Crystal record: VFeNiPt (P4/mmm)

VFeNiPt was modelled from VFePt2 (P4/mmm) by making a 1 + 1 superlattice of Pt and Ni (001) planes.

Method
We optimised the atoms and lattice with plane-wave PBEsol in VASP, keeping the symmetry. For comparison we relaxed it with the machine-learned potential PET-OMat-S.

Computing times, on virtual CPUs of a shared Intel Xeon server
Method | k-points | One run
PBEsol (VASP) | 10×10×5 | not given
rMS-RPBEl (VASP) | 10×10×5 | not given
rSCAN (GPAW) | 10×10×5 | 11 min on 8 CPUs
TPSS (Quantum ESPRESSO) | 10×10×5 | not given
PET-OMat-S | n/a | under 1 s on 1 CPU
PBEsol+DMFT (w2dynamics) | 10×10×6 | not given
One run is the wall time to compute the 8-atom cell from scratch, at fixed geometry with those k-points, plus any analysis of its bands, orbitals and charges, which differs between methods. DMFT's k-points and times are for primitive cells, which can have fewer atoms, and one run covers its bands and all the iterations of its loop.

Bulk VFeNiPt (1 + 1 superlattice) was computed with parallel spins. At its relaxed geometry under PBEsol, one antiparallel start ends about 35 meV per magnetic atom higher, and no other order was tried.

Structure
{"space_group": "P4/mmm (No. 123)", "abc_angstrom": [3.685, 3.685, 7.246], "angles": [90, 90, 90], "sites": [["V", "2g", 0, 0, 0.2326], ["Fe", "2h", 0.5, 0.5, 0.2345], ["Ni", "2f", 0, 0.5, 0], ["Pt", "2e", 0, 0.5, 0.5]]}

Properties
Property | Method and value
Formation energy (eV/atom) | PET-OMat-S gives −0.270
Volume per atom (Å³) | PET-OMat-S gives 12.83
Bulk modulus (GPa) | PET-OMat-S gives 210

Dynamical mean-field theory (PBEsol+DMFT in w2dynamics; U = 6.6 eV and J = 0.82 eV on Fe d; U = 8.5 eV and J = 0.93 eV on Ni d; U = 4.9 eV and J = 0.64 eV on V d) describes the paramagnet at 600 K. Such results depend on U and J. The paramagnet is a Fermi liquid. It has a mass enhancement of 2.0 and unscreened d moments of up to 1.0 μB.

Stability
At 0 K, PET-OMat-S finds no imaginary vibration in a supercell of 32 atoms.